BaGa2 (I41/amd)

This crystal was derived from BaSi2 (I41/amd; itself a constructed crystal) by replacing Si by Ga.

How was it computed?
We optimised the atoms and lattice with plane-wave r2SCAN in our DFT code, keeping the symmetry. For comparison we relaxed it with PBEsol (our DFT code).

Computing times, on virtual CPUs of a shared AMD EPYC server
Method | k-points | One run
r2SCAN (our DFT code) | 9×9×9 | 65 s on 1 CPU
PBEsol (our DFT code) | 9×9×9 | 45 s on 1 CPU
SCAN (GPAW) | 9×9×9 | not given
r2SCAN-L (VASP) | 9×9×9 | not given
HSE06 (our DFT code) | 7×7×7 | 45 s on 8 CPUs
One run is the wall time to compute the 6-atom cell from scratch, at fixed geometry with those k-points, plus any analysis of its bands, orbitals and charges, which differs between methods.

In a related crystal, the Drude plasma energy (mean over directions) still moved with a finer grid through the Fermi surface. The plasma energy is the unscreened one, from the bands' slopes on the Fermi surface, which was sampled on a fine grid of its own, and not on the k-mesh. It is not the plasmon's energy, which is shifted by transitions between bands. Among metals that have been measured, Drude fits to optical data mostly come within 10% of such values for simple and noble metals. They are up to about 40% lower for transition metals and their compounds, and lower still for strongly correlated ones. The mean over directions is a root mean square. The product ρλ of resistivity and mean free path follows from the Fermi surface alone, which was sampled on a fine grid of its own, and not on the k-mesh. It assumes one mean free path λ for all electrons, and gives neither ρ nor λ by itself. The smaller it is, the less resistivity a thin film's or wire's surfaces add. As a guide to real films it is rough: among metals that have been measured, fits to resistivity against thickness match it for some, and are larger for most, at times tenfold. The mean over directions is a harmonic one, and can be far from the value in any one direction: here the values in the basal plane and along c differ by a factor of up to 1.8.

Where are the atoms?
Tetragonal, I41/amd (No. 141, origin choice 1), with a = 4.649 Å, c = 15.879 Å
Ga 8e (0, 0, 0.0844)
Ba 4b (0, 0, 1/2)

What is known of its stability?
At 0 K, PBEsol finds it unstable against strain.

What does the calculation predict?
Method | Formation energy (eV/atom) | Volume per atom (Å³) | Drude plasma energy (mean over directions), in eV | Resistivity times mean free path, ρλ (mean over directions), in 10⁻¹⁶ Ω m²
r2SCAN | −0.484 | 28.60 | 2.76 | 21.6
PBEsol | −0.424 | 27.41 | 2.84 | 17.2

It has no band gap in r2SCAN, and the states at the Fermi level are mainly Ga p. It has none in HSE06 either.

What has been measured?
A sample of this composition has been made, with a cell that fits P6/mmm (Haarmann et al., 2009).